Crystal record: Y6RuO12 (R-3)

The starting structure is a calculated one from the Alexandria database (agm006089514).

Method
Structure relaxed by r2SCAN in the program VASP. Relaxed separately: PBEsol (VASP) and the machine-learned potential MACE-MPA-0.

Computing times, on virtual CPUs of a shared Intel Xeon server
Method | k-points | One run
r2SCAN (VASP) | 5×5×5 | 2.7 min on 16 CPUs
PBEsol (VASP) | 5×5×5 | 2.8 min on 8 CPUs
LAK (VASP) | 5×5×5 | 12 min on 4 CPUs
HSE06 (VASP) | 3×3×3 | 43 min on 16 CPUs
MACE-MPA-0 | n/a | under 1 s on 1 CPU
One run is the wall time to compute the 19-atom cell from scratch, at fixed geometry with those k-points, plus any analysis of its bands, orbitals and charges, which differs between methods.

r2SCAN tends to overstate a metal's moments. r2SCAN often misses the gap of magnetic compounds like this one. Optical values are for the mean permittivity over polarisations, from direct transitions, broadened by 0.1 eV or more, and lack excitons, local fields and phonons. They have a k-mesh of their own (8×8×8), which can leave them a few per cent off. Where d or f shells are partly filled, semilocal DFT can put their empty levels several eV too low, or make an insulator a metal, and the spectrum is then far off. In tests on known crystals, the index and extinction at 193 nm were typically 0.1 off, and at times 0.6. The spins were started parallel, and another order may lie lower.

Structure
{"space_group": "R-3 (No. 148, hexagonal axes)", "abc_angstrom": [9.737, 9.737, 9.323], "angles": [90, 90, 120], "sites": [["O", "18f", 0.1093, 0.6338, 0.0677], ["O", "18f", 0.1853, 0.0407, 0.1111], ["Y", "18f", 0.1213, 0.4111, 0.0217], ["Ru", "3a", 0, 0, 0]]}

Properties
Property | Method and value
Formation energy (eV/atom) | r2SCAN gives −3.341, PBEsol gives −3.135
Spin moment per atom (μB) | r2SCAN gives 0.11, PBEsol gives 0.11
Volume per atom (Å³) | r2SCAN gives 13.43, PBEsol gives 13.17, MACE-MPA-0 gives 13.82
Reflectance at 589 nm (%) | r2SCAN gives 21.3, PBEsol gives 24.7
Refractive index at 589 nm | r2SCAN gives 2.49, PBEsol gives 2.15
Extinction coefficient at 193 nm | r2SCAN gives 0.53, PBEsol gives 0.85

It has no band gap in r2SCAN, and the states at the Fermi level are mainly O p and Ru d. PBEsol+DMFT in the program w2dynamics has no result, as its self-consistent loop didn't settle.

Stability
At 0 K, MACE-MPA-0 finds no imaginary vibration at the zone centre.